CrAl4B10 (P6/mmm)

The starting structure is that of Mg4AlB10 (P6/mmm), with Al replaced by Cr, and Mg replaced by Al.

VASP relaxed the atoms and the lattice in PBE, with PBE PAW potentials (B, Al, Cr_pv), a 520 eV cutoff, Gaussian smearing of 0.1 eV and 10×10×2 k-points along the computed cell's own vectors. The spins are collinear and spin–orbit coupling is left out, so no moment has an orbital part. An atom's moment is the part within a sphere round it, so the atoms' moments needn't add up to the cell's. In a test, such moments on V to Ni lay typically 0.2 to 0.4 μB from measured ordered moments.

Computing times, on virtual CPUs of a shared server
Method | k-points | Work | Runs | Total CPU time
PBE (VASP) | 10×10×2 | 1 cell of 15 atoms, relaxed | 2 | 9 min
A total includes any relaxation, mostly from another method's geometry, and further runs for band edges, spin states, other properties or references, whose cells and meshes can differ.

The PBE formation energy is against the pure elements, each relaxed by the same method, and has no fitted corrections. In a test on known compounds, such values lay typically 0.05 eV per atom from measured enthalpies, and over 0.18 in one case of ten. It doesn't show whether the crystal is stable against other compounds.

The crystal is hexagonal (P6/mmm). Its 15-atom cell in extended XYZ format, in Å:
15
Lattice="2.9942 0 0 -1.4971 2.5931 0 0 0 16.2055" pbc="T T T"
B 0 1.729 14.639
B 0 1.729 11.372
B 0 1.729 8.103
B 0 1.729 4.834
B 0 1.729 1.566
B 1.497 0.864 14.639
B 1.497 0.864 11.372
B 1.497 0.864 8.103
B 1.497 0.864 4.834
B 1.497 0.864 1.566
Al 0 0 13.054
Al 0 0 9.748
Al 0 0 6.457
Al 0 0 3.152
Cr 0 0 0

Spin moments in μB, in the same order of atoms:
PBE: 0.00 0.00 0.00 0.00 0.00 0.00 0.00 0.00 0.00 0.00 0.00 0.00 0.00 0.00 1.72

Property | Method and value
Net spin moment of the 15-atom cell | PBE gives 1.86 μB
Formation energy | PBE gives −0.085 eV/atom
Volume | PBE gives 8.39 Å³ per atom

In PBE the state given has parallel spins, and no gap or one of under 0.1 eV. Its spins started with sizes of 3 μB on Cr. The crystal was relaxed from a start with parallel spins. No other order was tried, so the true one is left open. The relaxation kept the symmetry of the atoms and their starting spins. Any distortions of under 0.02 Å were then averaged out.